Tetragonal Lu2InGa2N5 from first principles

Lu2InGa2N5 was derived from Sc2InGa2N5 (I4mm; itself made from ScN by substitution) by replacing Sc by Lu.

Method
r2SCAN: meta-GGA DFT (VASP), gave the structure
HSE06: hybrid DFT (VASP), at the r2SCAN geometry
PBEsol: plane-wave DFT (VASP), relaxed for itself

Computing times, on virtual CPUs of a shared Intel Xeon server
Method | k-points | One run
r2SCAN (VASP) | 8×8×8 | 3.3 min on 4 CPUs
PBEsol (VASP) | 8×8×8 | 2.9 min on 2 CPUs
r2SCAN+rVV10 (VASP) | 8×8×8 | 4.3 min on 4 CPUs
HSE06 (VASP) | 4×4×4 | 15 min on 16 CPUs
One run is the wall time to compute the 10-atom cell from scratch, at fixed geometry with those k-points, plus any analysis of its bands, orbitals and charges, which differs between methods.

A machine-learned potential finds that this structure, once disturbed, distorts and gains at least 86 meV per atom. Optical values are for the mean permittivity over polarisations, from direct transitions, broadened by 0.1 eV or more, and lack excitons, local fields and phonons. They have a k-mesh of their own (12×12×12), which can leave them a few per cent off. For HSE06 they come from the transitions of r2SCAN, all moved by the difference between the direct gaps, which can jump by a few tenths of an eV where that gap changes its k-point or its bands. The onset of absorption is not the band gap. In tests on known crystals, it was typically 23% too low in PBEsol and 8% too low in r2SCAN, but 9% too high with the hybrid HSE06. In tests on transparent crystals, the index at 589 nm was typically 11% too high in PBEsol and 6% too high in r2SCAN, and 3 or 4% off with the hybrid HSE06.

Structure
Tetragonal, I4mm (No. 107), with a = 3.290 Å, c = 22.006 Å
N 2a (0, 0, 0.0935), 2a (0, 0, 0.6896), 2a (0, 0, 0.2999), 2a (0, 0, 0.9070), 2a (0, 0, 0.5083)
Lu 2a (0, 0, 0.7982), 2a (0, 0, 0.4093)
Ga 2a (0, 0, 0.0051), 2a (0, 0, 0.5963)
In 2a (0, 0, 0.1927)

Lu has 6 N at 2.18 to 2.41 Å; In has 6 N at 2.18 to 2.36 Å; Ga has 6 N at 1.94 to 2.33 Å.

Stability
At 0 K, the machine-learned potential PET-OMAD-S finds it unstable, with imaginary vibration at the zone centre (down to 215i cm⁻¹).

Properties
Property | r2SCAN | HSE06 | PBEsol
Band gap (eV) | 0.86 | 1.53 | 0.29
Formation energy (eV/atom) | −0.843 | n/a | −0.768
Volume per atom (Å³) | 11.91 | n/a | 11.74
Onset of strong absorption (10 per μm), in eV | 2.95 | 3.09 | 2.47
Reflectance at 589 nm (%) | 26.6 | 25.2 | 29.6
Refractive index at 589 nm | 3.10 | 3.01 | 3.34

In r2SCAN the gap is direct; the valence edge is mainly N p and Lu f; the conduction edge is mainly Lu d.